Relaxed structures: Ta2NbSb

One point defect at a time was put into Ta2NbSb: Nb vacancy; Ta-on-Nb antisite; Sb vacancy. The perfect cell has 32 atoms. Its lattice was held, and the atoms relaxed.

Ta2NbSb (P42/mmc), relaxed in PBEsol:
{"group": "P4_2/mmc", "cell": {"a": 5.248, "c": 5.218}, "sites": [["Nb", "2f", 0.5, 0.5, 0.25], ["Sb", "2c", 0, 0.5, 0], ["Ta", "4j", 0, 0.2493, 0.5]]}

Ta2NbSb (P42/mmc), relaxed in r2SCAN+rVV10+SOC:
{"group": "P4_2/mmc", "cell": {"a": 5.269, "c": 5.234}, "sites": [["Nb", "2f", 0.5, 0.5, 0.25], ["Sb", "2c", 0, 0.5, 0], ["Ta", "4j", 0, 0.2492, 0.5]]}

A neutral Nb vacancy in Ta2NbSb (P42/mmc), 32-atom cell, relaxed in r2SCAN:
{"group": "I-4m2", "cell": {"a": 10.566, "c": 10.507}, "sites": [["Nb", "2a", 0, 0, 0], ["Nb", "2b", 0, 0, 0.5], ["Nb", "2c", 0, 0.5, 0.25], ["Nb", "4e", 0, 0, 0.2503], ["Nb", "4f", 0, 0.5, 0.5062], ["Sb", "8i", 0, 0.2516, 0.1271], ["Sb", "8i", 0, 0.2535, 0.6295], ["Ta", "16j", 0.1249, 0.2497, 0.3762], ["Ta", "16j", 0.1258, 0.2464, 0.8793]]}

A neutral Nb vacancy in Ta2NbSb (P42/mmc), 32-atom cell, relaxed in PBEsol:
{"group": "I-4m2", "cell": {"a": 10.496, "c": 10.436}, "sites": [["Nb", "2a", 0, 0, 0], ["Nb", "2b", 0, 0, 0.5], ["Nb", "2c", 0, 0.5, 0.25], ["Nb", "4e", 0, 0, 0.2505], ["Nb", "4f", 0, 0.5, 0.506], ["Sb", "8i", 0, 0.2516, 0.1269], ["Sb", "8i", 0, 0.2538, 0.6293], ["Ta", "16j", 0.1249, 0.2495, 0.3763], ["Ta", "16j", 0.1259, 0.2468, 0.8788]]}

A neutral Nb vacancy in Ta2NbSb (P42/mmc), 32-atom cell, relaxed in r2SCAN+rVV10+SOC:
{"group": "I-4m2", "cell": {"a": 10.539, "c": 10.468}, "sites": [["Nb", "2a", 0, 0, 0], ["Nb", "2b", 0, 0, 0.5], ["Nb", "2c", 0, 0.5, 0.25], ["Nb", "4e", 0, 0, 0.2505], ["Nb", "4f", 0, 0.5, 0.5069], ["Sb", "8i", 0, 0.2516, 0.1266], ["Sb", "8i", 0, 0.2533, 0.6292], ["Ta", "16j", 0.1249, 0.2497, 0.3762], ["Ta", "16j", 0.1261, 0.2466, 0.8785]]}

A neutral Ta-on-Nb antisite in Ta2NbSb (P42/mmc), 32-atom cell, relaxed in r2SCAN:
{"group": "I-4m2", "cell": {"a": 10.566, "c": 10.507}, "sites": [["Nb", "2a", 0, 0, 0], ["Nb", "2b", 0, 0, 0.5], ["Nb", "2c", 0, 0.5, 0.25], ["Nb", "4e", 0, 0, 0.25], ["Nb", "4f", 0, 0.5, 0.0007], ["Sb", "8i", 0, 0.2498, 0.125], ["Sb", "8i", 0, 0.2499, 0.6248], ["Ta", "2d", 0, 0.5, 0.75], ["Ta", "16j", 0.1253, 0.2506, 0.8746], ["Ta", "16j", 0.1254, 0.25, 0.3751]]}

A neutral Ta-on-Nb antisite in Ta2NbSb (P42/mmc), 32-atom cell, relaxed in PBEsol:
{"group": "I-4m2", "cell": {"a": 10.496, "c": 10.436}, "sites": [["Nb", "2a", 0, 0, 0], ["Nb", "2b", 0, 0, 0.5], ["Nb", "2c", 0, 0.5, 0.25], ["Nb", "4e", 0, 0, 0.2499], ["Nb", "4f", 0, 0.5, 0.0009], ["Sb", "8i", 0, 0.2498, 0.6247], ["Sb", "8i", 0, 0.2498, 0.125], ["Ta", "2d", 0, 0.5, 0.75], ["Ta", "16j", 0.1253, 0.2506, 0.8746], ["Ta", "16j", 0.1254, 0.25, 0.375]]}

A neutral Ta-on-Nb antisite in Ta2NbSb (P42/mmc), 32-atom cell, relaxed in r2SCAN+rVV10+SOC:
{"group": "I-4m2", "cell": {"a": 10.539, "c": 10.468}, "sites": [["Nb", "2a", 0, 0, 0], ["Nb", "2b", 0, 0, 0.5], ["Nb", "2c", 0, 0.5, 0.25], ["Nb", "4e", 0, 0, 0.2499], ["Nb", "4f", 0, 0.5, 0.0009], ["Sb", "8i", 0, 0.2498, 0.125], ["Sb", "8i", 0, 0.2499, 0.6248], ["Ta", "2d", 0, 0.5, 0.75], ["Ta", "16j", 0.1253, 0.2507, 0.8746], ["Ta", "16j", 0.1254, 0.2499, 0.3751]]}

A neutral Sb vacancy in Ta2NbSb (P42/mmc), 32-atom cell, relaxed in r2SCAN:
{"group": "Immm", "cell": {"a": 10.507, "b": 10.566, "c": 10.566}, "sites": [["Nb", "8n", 0.1248, 0.2474, 0.5], ["Nb", "8n", 0.1268, 0.2499, 0], ["Sb", "2a", 0, 0, 0], ["Sb", "2b", 0, 0.5, 0.5], ["Sb", "2d", 0, 0.5, 0], ["Sb", "8k", 0.25, 0.25, 0.25], ["Ta", "8l", 0, 0.1241, 0.2524], ["Ta", "8l", 0, 0.3745, 0.25], ["Ta", "8m", 0.2451, 0, 0.3745], ["Ta", "8m", 0.2492, 0.5, 0.3734]]}

A neutral Sb vacancy in Ta2NbSb (P42/mmc), 32-atom cell, relaxed in PBEsol:
{"group": "Immm", "cell": {"a": 10.436, "b": 10.496, "c": 10.496}, "sites": [["Nb", "8n", 0.1242, 0.247, 0.5], ["Nb", "8n", 0.1265, 0.2501, 0], ["Sb", "2a", 0, 0, 0], ["Sb", "2b", 0, 0.5, 0.5], ["Sb", "2d", 0, 0.5, 0], ["Sb", "8k", 0.25, 0.25, 0.25], ["Ta", "8l", 0, 0.124, 0.2539], ["Ta", "8l", 0, 0.3747, 0.2497], ["Ta", "8m", 0.2446, 0, 0.3747], ["Ta", "8m", 0.2492, 0.5, 0.3734]]}

A neutral Sb vacancy in Ta2NbSb (P42/mmc), 32-atom cell, relaxed in r2SCAN+rVV10+SOC:
{"group": "Immm", "cell": {"a": 10.468, "b": 10.539, "c": 10.539}, "sites": [["Nb", "8n", 0.1243, 0.2474, 0.5], ["Nb", "8n", 0.1268, 0.2499, 0], ["Sb", "2a", 0, 0, 0], ["Sb", "2b", 0, 0.5, 0.5], ["Sb", "2d", 0, 0.5, 0], ["Sb", "8k", 0.25, 0.25, 0.25], ["Ta", "8l", 0, 0.1238, 0.2524], ["Ta", "8l", 0, 0.3749, 0.2498], ["Ta", "8m", 0.2451, 0, 0.3745], ["Ta", "8m", 0.2493, 0.5, 0.3734]]}
